Crystal record: Ta5Sb2As2 (Cm)

This crystal was derived from Ta5Sb2P2 (Cm; itself made from Ta5Sb4 by substitution) by replacing P by As.

Method
VASP relaxed the cell in PBE, with PBE PAW potentials (As, Sb, Ta_pv), a 450 eV cutoff, Gaussian smearing of 0.1 eV. A copy was also relaxed with the machine-learned potential PET-MAD-S 1.6.

Computing times, on virtual CPUs of a shared server
Method | k-points | One run
PBE (VASP) | 9×9×9 | 2.7 min on 6 CPUs
r2SCAN (VASP) | 9×9×9 | 2.8 min on 12 CPUs
PET-MAD-S 1.6 | n/a | under 1 s on 1 CPU
One run is the wall time to compute the 9-atom cell from scratch, at fixed geometry with those k-points, plus any analysis of its bands, orbitals and charges, which differs between methods.

The density of states is a broadened average over interpolated bands, and can be 20% or more from the value at the Fermi level itself.

Structure
The crystal is monoclinic (Cm). Its primitive cell in extended XYZ format, in Å:
9
Lattice="0 -3.4848 0 -7.1632 1.7424 -0.0149 -0.0149 1.7424 -7.1886" pbc="T T T"
As -1.679 0 -2.398
As -2.435 1.742 -5.561
Sb -4.661 -1.742 -1.835
Sb -5.425 0 -4.693
Ta -2.275 -1.742 -0.423
Ta -6.841 0 -2.297
Ta -0.562 0 -4.844
Ta -4.833 1.742 -6.777
Ta -0.016 -1.742 -7.175

Properties
Property | PBE | PET-MAD-S 1.6
Formation energy (eV/atom) | −0.323 | −0.377
Volume per atom (Å³) | 19.94 | 19.82
Bulk modulus (GPa) | n/a | 117
Density of states within 0.4 eV of E_F (states/eV per atom) | 0.39 | n/a

It has no band gap in PBE, and the states at the Fermi level are mainly Ta d.

Stability
At 0 K, PET-MAD-S 1.6 finds no imaginary vibration in a supercell of 18 atoms.